Crystal record: Ba2HgCrS4 (P4/mmm)

The starting structure is that of HgBa2CuO4 (P4/mmm), with O replaced by S and Cu replaced by Cr.

The DFT code relaxed the cell in PBEsol, with the DFT code's soft PAW datasets, plane waves to 420 eV, Gaussian smearing of 0.02 eV. That geometry also served for the hybrid HSE06. A copy was also relaxed with the machine-learned potential PET-OMat-S.

Computing times, on virtual CPUs of a shared Intel Xeon (Granite Rapids) server
Method | k-points | One run
PBEsol | 4×4×3 | 1.9 min on 2 CPUs
r2SCAN+rVV10 | 4×4×3 | 3.6 min on 2 CPUs
HSE06 | 3×3×2 | 6.1 min on 4 CPUs
PET-OMat-S | n/a | under 1 s on 1 CPU
One run is the wall time to compute the 16-atom cell from scratch, at fixed geometry with those k-points, plus any analysis of its bands, orbitals and charges, which differs between methods.

A machine-learned potential finds that this structure, once disturbed, distorts and gains at least 5 meV per atom. Spin-orbit coupling is left out of the properties listed below, though the crystal holds Hg. The formation energy's elemental references include the S8 molecule. Bulk Ba2HgCrS4 was computed with one antiparallel order, which can lower its symmetry. At its relaxed geometry under PBEsol, the parallel order ends about 180 meV per magnetic atom higher, and no other order was tried.

The crystal is tetragonal (P4/mmm). Its 16-atom cell in fractional coordinates:
a, b, c = 6.529, 6.529, 10.565 Å; α, β, γ = 90°, 90°, 90°
S 0 0 0.2219
S 0 0 0.7781
S 0.75 0.25 0.5
S 0.75 0.75 0.5
S 0.5 0.5 0.2219
S 0.5 0.5 0.7781
S 0.25 0.75 0.5
S 0.25 0.25 0.5
Cr 0 0 0.5
Cr 0.5 0.5 0.5
Ba 0.5 0 0.302
Ba 0.5 0 0.698
Ba 0 0.5 0.302
Ba 0 0.5 0.698
Hg 0 0 0
Hg 0.5 0.5 0

Property | PBEsol | HSE06 | PET-OMat-S
Band gap (eV) | 0.59 | 1.59 | n/a
Formation energy (eV/atom) | −1.229 | n/a | −1.168
Volume per atom (Å³) | 28.15 | n/a | 30.58
Bulk modulus (GPa) | 35 | n/a | n/a

In PBEsol the gap is nearly direct; the valence edge is mainly Cr d; the conduction edge is mainly Cr d.

At 0 K, PBEsol finds no imaginary vibration at the zone centre, though PET-OMat-S finds it unstable, with imaginary vibration at the zone centre (down to 74i cm⁻¹).